KMnZr2F11 (P-1)

The starting structure is that of NaCuZr2F11 (P-1), with Cu replaced by Mn, and Na replaced by K.

VASP relaxed the atoms and the lattice in PBE+U, with PBE PAW potentials (F, K_sv, Mn_pv, Zr_sv), a 520 eV cutoff, Gaussian smearing of 0.05 eV, U = 3.9 eV on Mn d and 4×5×3 k-points along the computed cell's own vectors. r2SCAN was run once at that geometry, with no U, from the same starting spins. The spins are collinear and spin–orbit coupling is left out, so no moment has an orbital part. An atom's moment is the part within a sphere round it, so the atoms' moments needn't add up to the cell's. In a test, such moments on V to Ni lay typically 0.2 to 0.4 μB from measured ordered moments.

Computing times, on virtual CPUs of a shared Intel Xeon server
Method | k-points | Work | Runs | Total CPU time
PBE+U (VASP) | 4×5×3 | 1 cell of 15 atoms, relaxed | 2 | 41 min
r2SCAN (VASP) | 4×5×3 | 1 cell of 15 atoms, fixed geometry | 1 | 76 min
A total includes any relaxation, mostly from another method's geometry, and further runs for band edges, spin states, other properties or references, whose cells and meshes can differ.

The PBE+U formation energy is against the pure elements, each relaxed by the same method but with no U on Mn. It includes the fitted corrections of Wang et al. (2021) that the Materials Project uses: −0.462 eV for each F and −1.668 eV for each Mn. In a test on known compounds, such values lay typically 0.05 eV per atom from measured enthalpies, and over 0.18 in one case of ten. It doesn't show whether the crystal is stable against other compounds.

The crystal is triclinic, P-1 (No. 2), with a = 5.848 Å, b = 5.915 Å, c = 7.868 Å, α = 71.9°, β = 71.4°, γ = 74.2°. These and the sites are of the conventional cell, and the computed one has 15 atoms.

Element | Site | Position | Spin moment in PBE+U (μB) | Spin moment in r2SCAN (μB)
F | 2i | 0.2361, 0.3470, 0.8633 | 0.00 | 0.00
F | 2i | 0.2079, 0.7695, 0.3067 | 0.01 | 0.02
F | 2i | 0.7469, 0.1752, 0.3229 | 0.02 | 0.02
F | 2i | 0.6034, 0.3014, 0.0189 | 0.00 | 0.00
F | 2i | 0.2280, 0.2659, 0.3515 | 0.01 | 0.02
F | 1h | 1/2, 1/2, 1/2 | 0.00 | 0.00
K | 1a | 0, 0, 0 | 0.00 | 0.00
Mn | 1b | 0, 0, 1/2 | 4.70 | 4.65
Zr | 2i | 0.4879, 0.4816, 0.2407 | 0.01 | 0.01

Property | Method and value
Net spin moment of the 15-atom cell | PBE+U gives 5.00 μB, r2SCAN gives 5.00 μB
Formation energy | PBE+U gives −3.785 eV/atom
Volume | PBE+U gives 16.04 Å³ per atom

In PBE+U the state given has parallel spins, and a gap at the computed k-points. Its spins started with sizes of 5 μB on Mn. The crystal was relaxed from a start with parallel spins. No other order was tried, so the true one is left open. The relaxation kept the symmetry of the atoms and their starting spins. Any distortions of under 0.02 Å were then averaged out.